Relaxed structures: WMoS2Te2

Biaxial strain was applied to WMoS2Te2 in the (10-10) plane. Positive strain is tensile. Indices refer to the conventional cell of the ordered crystal (P-6m2). The atoms and the rest of the lattice relaxed, so that the only stress is the imposed one.

WMoS2Te2 (P-6m2), relaxed in rev-vdW-DF2 (Quantum ESPRESSO):
{"group": "P-6m2", "cell": {"a": 3.351, "c": 13.254}, "sites": [["Mo", "1b", 0, 0, 0.5], ["S", "2i", "2/3", "1/3", 0.3856], ["Te", "2g", 0, 0, 0.1434], ["W", "1e", "2/3", "1/3", 0]]}

WMoS2Te2 (P-6m2), relaxed in LDA (GPAW):
{"group": "P-6m2", "cell": {"a": 3.286, "c": 12.856}, "sites": [["Mo", "1b", 0, 0, 0.5], ["S", "2i", "2/3", "1/3", 0.3834], ["Te", "2g", 0, 0, 0.1461], ["W", "1e", "2/3", "1/3", 0]]}

WMoS2Te2 (P-6m2), relaxed in r2SCAN+rVV10 (VASP):
{"group": "P-6m2", "cell": {"a": 3.346, "c": 13.316}, "sites": [["Mo", "1b", 0, 0, 0.5], ["S", "2i", "2/3", "1/3", 0.387], ["Te", "2g", 0, 0, 0.141], ["W", "1e", "2/3", "1/3", 0]]}

WMoS2Te2 (P-6m2), -0.8% biaxial strain in the (10-10) plane, relaxed in rev-vdW-DF2 (Quantum ESPRESSO):
{"group": "Amm2", "cell": {"a": 13.146, "b": 3.324, "c": 5.828}, "sites": [["Mo", "2b", 0.5, 0, 0.3336], ["S", "4c", 0.3848, 0, 0.001], ["Te", "4c", 0.1447, 0, 0.3322], ["W", "2a", 0, 0, 0]]}

WMoS2Te2 (P-6m2), -0.8% biaxial strain in the (10-10) plane, relaxed in LDA (GPAW):
{"group": "Amm2", "cell": {"a": 12.755, "b": 3.26, "c": 5.713}, "sites": [["Mo", "2b", 0.5, 0, 0.3334], ["S", "4c", 0.3825, 0, 0.0008], ["Te", "4c", 0.1474, 0, 0.3324], ["W", "2a", 0, 0, 0.0002]]}

WMoS2Te2 (P-6m2), +0.8% biaxial strain in the (10-10) plane, relaxed in rev-vdW-DF2 (Quantum ESPRESSO):
{"group": "Amm2", "cell": {"a": 13.358, "b": 3.378, "c": 5.787}, "sites": [["Mo", "2b", 0.5, 0, 0.6675], ["S", "4c", 0.3867, 0, 0.0014], ["Te", "4c", 0.1422, 0, 0.6651], ["W", "2a", 0, 0, 0.9994]]}

WMoS2Te2 (P-6m2), +0.8% biaxial strain in the (10-10) plane, relaxed in LDA (GPAW):
{"group": "Amm2", "cell": {"a": 12.961, "b": 3.312, "c": 5.675}, "sites": [["Mo", "2b", 0.5, 0, 0.6668], ["S", "4c", 0.3845, 0, 0.0007], ["Te", "4c", 0.1447, 0, 0.6659], ["W", "2a", 0, 0, 0.0002]]}

WMoS2Te2 (P-6m2), +1.6% biaxial strain in the (10-10) plane, relaxed in rev-vdW-DF2 (Quantum ESPRESSO):
{"group": "Amm2", "cell": {"a": 13.464, "b": 3.405, "c": 5.773}, "sites": [["Mo", "2b", 0.5, 0, 0.6682], ["S", "4c", 0.3878, 0, 0.0026], ["Te", "4c", 0.1409, 0, 0.6638], ["W", "2a", 0, 0, 0.9991]]}

WMoS2Te2 (P-6m2), +1.6% biaxial strain in the (10-10) plane, relaxed in LDA (GPAW):
{"group": "Amm2", "cell": {"a": 13.064, "b": 3.339, "c": 5.661}, "sites": [["Mo", "2b", 0.5, 0, 0.6669], ["S", "4c", 0.3857, 0, 0.0014], ["Te", "4c", 0.1434, 0, 0.665], ["W", "2a", 0, 0, 0.0003]]}

WMoS2Te2 (P-6m2), +1.6% biaxial strain in the (10-10) plane, relaxed in r2SCAN+rVV10 (VASP):
{"group": "Amm2", "cell": {"a": 13.532, "b": 3.4, "c": 5.766}, "sites": [["Mo", "2b", 0.5, 0, 0.6676], ["S", "4c", 0.3891, 0, 0.0019], ["Te", "4c", 0.1384, 0, 0.6645], ["W", "2a", 0, 0, 0.9996]]}

WMoS2Te2 (P-6m2), +1.6% biaxial strain in the (10-10) plane, other dimensions held, relaxed in rev-vdW-DF2 (Quantum ESPRESSO):
{"group": "Amm2", "cell": {"a": 13.464, "b": 3.405, "c": 5.804}, "sites": [["Mo", "2b", 0.5, 0, 0.6674], ["S", "4c", 0.3879, 0, 0.0015], ["Te", "4c", 0.1406, 0, 0.6649], ["W", "2a", 0, 0, 0.9997]]}

WMoS2Te2 (P-6m2), +1.6% biaxial strain in the (10-10) plane, other dimensions held, relaxed in LDA (GPAW):
{"group": "Amm2", "cell": {"a": 13.064, "b": 3.339, "c": 5.691}, "sites": [["Mo", "2b", 0.5, 0, 0.6668], ["S", "4c", 0.3858, 0, 0.001], ["Te", "4c", 0.1431, 0, 0.6654], ["W", "2a", 0, 0, 0.0002]]}
